HfSn4SSe9 (Cm)

The starting structure is that of SnSe2 (P-3m1), with 1/10 of the Se replaced by S and 1/5 of the Sn replaced by Hf in one ordered arrangement.

Method
We optimised the atoms and lattice with plane-wave HSE06+D3 in VASP, keeping the symmetry. We then ran r2SCAN+D3(BJ)-ATM+SOC (our DFT code) on the result. For comparison we relaxed it with r2SCAN+D3(BJ) (our DFT code).

Computing times, on virtual CPUs of a shared AMD EPYC server
Method | k-points | One run
HSE06+D3 (VASP) | 3×3×1 | not given
r2SCAN+D3(BJ) (our DFT code) | 7×7×2 | 2.1 min on 4 CPUs
r2SCAN+D3(BJ)-ATM+SOC (our DFT code) | 7×7×2 | 2.3 min on 8 CPUs
One run is the wall time to compute the 15-atom cell from scratch, at fixed geometry with those k-points, plus any analysis of its bands, orbitals and charges, which differs between methods. Semilocal runs correct the energies, forces and stresses of HSE06+D3 (VASP) for a coarse k-mesh, and a single run's time leaves them out.

The formation energy's elemental references include the S8 molecule. HSE06+D3 (VASP): In tests on layered crystals, this functional mostly had a layer's own lattice within 1%, but put the layers 2 to 3% too far apart. The HSE06+D3 k-mesh is coarse, which can put its gap about 0.1 eV off.

Properties
Property | Method and value
Band gap (eV) | HSE06+D3 gives 0.99, r2SCAN+D3(BJ) gives 0.53, r2SCAN+D3(BJ)-ATM+SOC gives 0.47
Formation energy (eV/atom) | r2SCAN+D3(BJ) gives −0.654
Volume per atom (Å³) | HSE06+D3 gives 26.29, r2SCAN+D3(BJ) gives 25.94
Harmonic-mean electron mass (m_e) | r2SCAN+D3(BJ) gives 0.614

rVV10 in our DFT code disagrees on the band gap, giving 0.00 eV.

Stability
At 0 K, the machine-learned potential PET-MAD-S 1.6+D3(BJ) finds no imaginary vibration in a supercell of 30 atoms.

Structure
The crystal is monoclinic (Cm). Its primitive cell in fractional coordinates:
a, b, c = 3.779, 7.432, 14.524 Å; α, β, γ = 91.88°, 90°, 104.73°
S 0.2468 0.4937 0.2907
Se 0.8324 0.6648 0.0866
Se 0.1613 0.3226 0.9135
Se 0.4313 0.8625 0.8834
Se 0.7635 0.527 0.7137
Se 0.0337 0.0674 0.6792
Se 0.3664 0.7327 0.5189
Se 0.6369 0.2737 0.4819
Se 0.9675 0.9349 0.3171
Se 0.5638 0.1277 0.1161
Sn 0.9968 0.9937 0
Sn 0.5956 0.1912 0.7973
Sn 0.8032 0.6065 0.4006
Sn 0.4 0.8 0.2023
Hf 0.2008 0.4016 0.5986